Relaxed structures: Cu3Ag2Sn

A uniaxial stress strained Cu3Ag2Sn along [100]. Positive strain is tensile. Indices refer to the conventional cell of the ordered crystal (Amm2). On the tetragonal axes of the simpler crystal in which Cu and Sn aren't told apart, [100] is of the type <110>. The atoms and the rest of the lattice relaxed, so that the only stress is the imposed one.

Cu3Ag2Sn (Amm2), +1.2% uniaxial strain along [100], relaxed in r2SCAN (VASP):
{"group": "Amm2", "cell": {"a": 4.017, "b": 3.998, "c": 11.431}, "sites": [["Ag", "2a", 0, 0, 0.3404], ["Ag", "2b", 0.5, 0, 0.845], ["Cu", "2a", 0, 0, 0.0044], ["Cu", "2b", 0.5, 0, 0.1495], ["Cu", "2b", 0.5, 0, 0.5032], ["Sn", "2a", 0, 0, 0.6575]]}

Cu3Ag2Sn (Amm2), +1.2% uniaxial strain along [100], relaxed in PBEsol (VASP):
{"group": "Amm2", "cell": {"a": 3.986, "b": 3.964, "c": 11.332}, "sites": [["Ag", "2a", 0, 0, 0.3397], ["Ag", "2b", 0.5, 0, 0.8441], ["Cu", "2a", 0, 0, 0.0038], ["Cu", "2b", 0.5, 0, 0.152], ["Cu", "2b", 0.5, 0, 0.5024], ["Sn", "2a", 0, 0, 0.658]]}

Cu3Ag2Sn (Amm2), +2.4% uniaxial strain along [100], relaxed in r2SCAN (VASP):
{"group": "Amm2", "cell": {"a": 4.065, "b": 4.004, "c": 11.292}, "sites": [["Ag", "2a", 0, 0, 0.3407], ["Ag", "2b", 0.5, 0, 0.8446], ["Cu", "2a", 0, 0, 0.0043], ["Cu", "2b", 0.5, 0, 0.1497], ["Cu", "2b", 0.5, 0, 0.5035], ["Sn", "2a", 0, 0, 0.6572]]}

Cu3Ag2Sn (Amm2), +2.4% uniaxial strain along [100], relaxed in PBEsol (VASP):
{"group": "Amm2", "cell": {"a": 4.033, "b": 3.967, "c": 11.207}, "sites": [["Ag", "2a", 0, 0, 0.3401], ["Ag", "2b", 0.5, 0, 0.8438], ["Cu", "2a", 0, 0, 0.0036], ["Cu", "2b", 0.5, 0, 0.152], ["Cu", "2b", 0.5, 0, 0.5027], ["Sn", "2a", 0, 0, 0.6578]]}

Cu3Ag2Sn (Amm2), +3.6% uniaxial strain along [100], relaxed in r2SCAN (VASP):
{"group": "Amm2", "cell": {"a": 4.112, "b": 4.015, "c": 11.149}, "sites": [["Ag", "2a", 0, 0, 0.341], ["Ag", "2b", 0.5, 0, 0.8442], ["Cu", "2a", 0, 0, 0.0042], ["Cu", "2b", 0.5, 0, 0.1497], ["Cu", "2b", 0.5, 0, 0.504], ["Sn", "2a", 0, 0, 0.6569]]}

Cu3Ag2Sn (Amm2), +3.6% uniaxial strain along [100], relaxed in PBEsol (VASP):
{"group": "Amm2", "cell": {"a": 4.08, "b": 3.979, "c": 11.063}, "sites": [["Ag", "2a", 0, 0, 0.3404], ["Ag", "2b", 0.5, 0, 0.8435], ["Cu", "2a", 0, 0, 0.0035], ["Cu", "2b", 0.5, 0, 0.1519], ["Cu", "2b", 0.5, 0, 0.5031], ["Sn", "2a", 0, 0, 0.6576]]}

Cu3Ag2Sn (Amm2), +3.6% uniaxial strain along [100], other dimensions held, relaxed in r2SCAN (VASP):
{"group": "Amm2", "cell": {"a": 4.112, "b": 4.011, "c": 11.513}, "sites": [["Ag", "2a", 0, 0, 0.3418], ["Ag", "2b", 0.5, 0, 0.8454], ["Cu", "2a", 0, 0, 0.0042], ["Cu", "2b", 0.5, 0, 0.1475], ["Cu", "2b", 0.5, 0, 0.5038], ["Sn", "2a", 0, 0, 0.6572]]}

Cu3Ag2Sn (Amm2), +3.6% uniaxial strain along [100], other dimensions held, relaxed in PBEsol (VASP):
{"group": "Amm2", "cell": {"a": 4.08, "b": 3.975, "c": 11.414}, "sites": [["Ag", "2a", 0, 0, 0.341], ["Ag", "2b", 0.5, 0, 0.8442], ["Cu", "2a", 0, 0, 0.0035], ["Cu", "2b", 0.5, 0, 0.1503], ["Cu", "2b", 0.5, 0, 0.503], ["Sn", "2a", 0, 0, 0.6579]]}
